CdZn3O4 (Pmm2)

This crystal was modelled from CdZn3Te4 (Pmm2; itself made from ZnTe by substitution) by replacing Te by O.

Method
Structure relaxed by r2SCAN in our DFT code. Also run on that structure: the hybrid HSE06 (VASP). Relaxed separately: PBEsol (our DFT code).

Computing times, on virtual CPUs of a shared AMD EPYC server
Method | k-points | One run
r2SCAN (our DFT code) | 8×4×6 | 54 s on 1 CPU
PBEsol (our DFT code) | 8×4×6 | 31 s on 1 CPU
r2SCAN+D3(BJ) (VASP) | 8×4×6 | not given
HSE06 (VASP) | 5×2×3 | not given
sX-LDA (VASP) | 5×2×3 | not given
One run is the wall time to compute the 8-atom cell from scratch, at fixed geometry with those k-points, plus any analysis of its bands, orbitals and charges, which differs between methods.

For the thermal conductivity, force constants were fitted to randomly displaced supercells, with k-meshes of their own, for the phonons' Boltzmann equation with three-phonon, four-phonon and isotope scattering. The crystal is perfect, ordered and at its 0 K volume, and conduction and scattering by electrons are left out. With r2SCAN or PBEsol, half of about 90 measured crystals came within a fifth and nine in ten within a factor of 2, not counting the softest and most anharmonic, for which no value is given. A random alloy can conduct several times less than an ordered one, and tens of times less if its masses differ widely. A learned potential lacks long-range dipole forces, and is typically 10 to 25% from DFT.

Structure
Orthorhombic, Pmm2 (No. 25), with a = 3.289 Å, b = 6.662 Å, c = 4.661 Å
Zn 2g (0, 0.238, 0.499), 1c (1/2, 0, 0.000)
Cd 1d (1/2, 1/2, 0.994)
O 1b (0, 1/2, 0.303), 1a (0, 0, 0.239), 2h (1/2, 0.229, 0.734)

Stability
At 0 K, r2SCAN finds no imaginary vibration at the zone centre.

Properties
Band gap (eV): r2SCAN gives 0.68, HSE06 gives 1.86, PBEsol gives 0.20
Formation energy (eV/atom): r2SCAN gives −1.494, PBEsol gives −1.333
Volume per atom (Å³): r2SCAN gives 12.77, PBEsol gives 12.70
Mean lattice thermal conductivity at 300 K (W/(m K)): r2SCAN gives 15.3, PBEsol gives 14.8

In r2SCAN the gap is direct; the valence edge is mainly O p; the conduction edge is mainly Zn s and O s. TASK in the program GPAW has no result, as it didn't converge within the allowed steps.